Relaxed structures: Y6Ga2Al

Films of Y6Ga2Al with (10-10) faces were cut to different thicknesses. Each has the bulk's composition, and bare surfaces. Indices refer to the conventional cell of the ordered crystal (P-62m). The in-plane lattice was held at the bulk's, and all atoms relaxed.

Y6Ga2Al (P-62m), relaxed in PBEsol:
{"group": "P-62m", "cell": {"a": 7.823, "c": 4.383}, "sites": [["Al", "1b", 0, 0, 0.5], ["Ga", "2c", "1/3", "2/3", 0], ["Y", "3f", 0, 0.2677, 0], ["Y", "3g", 0, 0.5926, 0.5]]}

Y6Ga2Al (P-62m), relaxed in r2SCAN+SOC:
{"group": "P-62m", "cell": {"a": 7.944, "c": 4.433}, "sites": [["Al", "1b", 0, 0, 0.5], ["Ga", "2c", "1/3", "2/3", 0], ["Y", "3f", 0, 0.2678, 0], ["Y", "3g", 0, 0.5937, 0.5]]}

The (10-10) surface of Y6Ga2Al (P-62m), 6.7 Å film, relaxed in r2SCAN:
9
Lattice="7.9433 0 0 0 4.4335 0 0 0 18.522" pbc="T T F"
Y 6.064 2.217 6.571
Ga 7.844 0 7.169
Y 2.828 0 7.388
Y 5.845 0 9.261
Y 0.596 2.217 9.261
Al 3.775 2.217 9.261
Y 2.828 0 11.134
Ga 7.844 0 11.353
Y 6.064 2.217 11.951

The (10-10) surface of Y6Ga2Al (P-62m), 6.7 Å film, relaxed in PBEsol:
9
Lattice="7.8228 0 0 0 4.3836 0 0 0 18.522" pbc="T T F"
Y 5.911 2.192 6.659
Ga 7.729 0 7.164
Y 2.797 0 7.415
Y 5.784 0 9.261
Y 0.613 2.192 9.261
Al 3.753 2.192 9.261
Y 2.797 0 11.107
Ga 7.729 0 11.358
Y 5.911 2.192 11.863

The (10-10) surface of Y6Ga2Al (P-62m), 13.5 Å film, relaxed in r2SCAN:
18
Lattice="7.9433 0 0 0 4.4335 0 0 0 25.2684" pbc="T T F"
Y 6.271 2.217 6.661
Y 2.994 0 7.157
Ga 0.105 0 7.385
Al 3.87 2.217 9.011
Y 5.95 0 9.34
Y 0.646 2.217 9.377
Y 2.705 0 10.797
Ga 7.783 0 11.69
Y 5.421 2.217 12.129
Y 1.449 2.217 13.139
Ga 3.811 0 13.579
Y 6.676 0 14.472
Y 1.978 0 15.929
Y 4.618 2.217 15.892
Al 7.842 2.217 16.258
Ga 4.077 0 17.883
Y 6.965 0 18.111
Y 2.299 2.217 18.607

The (10-10) surface of Y6Ga2Al (P-62m), 13.5 Å film, relaxed in PBEsol:
18
Lattice="7.8228 0 0 0 4.3836 0 0 0 25.2684" pbc="T T F"
Y 6.113 2.192 6.797
Y 2.956 0 7.207
Ga 0.096 0 7.46
Al 3.814 2.192 9.05
Y 5.862 0 9.444
Y 0.631 2.192 9.428
Y 2.671 0 10.806
Ga 7.692 0 11.727
Y 5.37 2.192 12.143
Y 1.458 2.192 13.125
Ga 3.78 0 13.542
Y 6.582 0 14.462
Y 1.951 0 15.825
Y 4.542 2.192 15.84
Al 7.725 2.192 16.219
Ga 4.007 0 17.808
Y 6.867 0 18.061
Y 2.201 2.192 18.472

The (10-10) surface of Y6Ga2Al (P-62m), 20.2 Å film, relaxed in r2SCAN:
27
Lattice="7.9433 0 0 0 4.4335 0 0 0 32.0147" pbc="T T F"
Y 6.338 2.217 6.541
Y 3.054 0 7.094
Ga 0.164 0 7.243
Al 3.923 2.217 8.967
Y 6.014 0 9.211
Y 0.71 2.217 9.283
Y 2.78 0 10.803
Ga 7.842 0 11.526
Y 5.418 2.217 11.992
Y 1.545 2.217 13.175
Ga 3.842 0 13.649
Y 6.737 0 14.213
Y 2.026 0 16.007
Y 4.615 2.217 16.007
Al 7.831 2.217 16.007
Y 6.737 0 17.802
Ga 3.842 0 18.366
Y 1.545 2.217 18.84
Y 5.418 2.217 20.023
Ga 7.842 0 20.489
Y 2.78 0 21.212
Y 0.71 2.217 22.731
Y 6.014 0 22.804
Al 3.923 2.217 23.047
Ga 0.164 0 24.772
Y 3.054 0 24.921
Y 6.338 2.217 25.474

The (10-10) surface of Y6Ga2Al (P-62m), 20.2 Å film, relaxed in PBEsol:
27
Lattice="7.8228 0 0 0 4.3836 0 0 0 32.0147" pbc="T T F"
Y 6.176 2.192 6.723
Y 3.023 0 7.203
Ga 0.155 0 7.364
Al 3.875 2.192 9.065
Y 5.924 0 9.355
Y 0.699 2.192 9.379
Y 2.749 0 10.881
Ga 7.747 0 11.605
Y 5.345 2.192 12.063
Y 1.529 2.192 13.221
Ga 3.783 0 13.686
Y 6.634 0 14.245
Y 1.996 0 16.007
Y 4.537 2.192 16.007
Al 7.711 2.192 16.007
Y 6.634 0 17.77
Ga 3.783 0 18.329
Y 1.529 2.192 18.794
Y 5.345 2.192 19.952
Ga 7.747 0 20.409
Y 2.749 0 21.134
Y 0.699 2.192 22.635
Y 5.924 0 22.66
Al 3.875 2.192 22.95
Ga 0.155 0 24.651
Y 3.023 0 24.811
Y 6.176 2.192 25.292

The (10-10) surface of Y6Ga2Al (P-62m), 20.2 Å film, relaxed in r2SCAN+SOC:
27
Lattice="7.9437 0 0 0 4.4326 0 0 0 32.0147" pbc="T T F"
Y 6.337 2.216 6.539
Y 3.053 0 7.092
Ga 0.162 0 7.241
Al 3.922 2.216 8.966
Y 6.014 0 9.209
Y 0.71 2.216 9.282
Y 2.781 0 10.803
Ga 7.843 0 11.524
Y 5.42 2.216 11.991
Y 1.544 2.216 13.174
Ga 3.843 0 13.649
Y 6.739 0 14.212
Y 2.027 0 16.007
Y 4.616 2.216 16.007
Al 7.833 2.216 16.007
Y 6.739 0 17.803
Ga 3.843 0 18.366
Y 1.544 2.216 18.84
Y 5.42 2.216 20.024
Ga 7.843 0 20.491
Y 2.781 0 21.212
Y 0.71 2.216 22.733
Y 6.014 0 22.805
Al 3.922 2.216 23.049
Ga 0.162 0 24.773
Y 3.053 0 24.922
Y 6.337 2.216 25.476
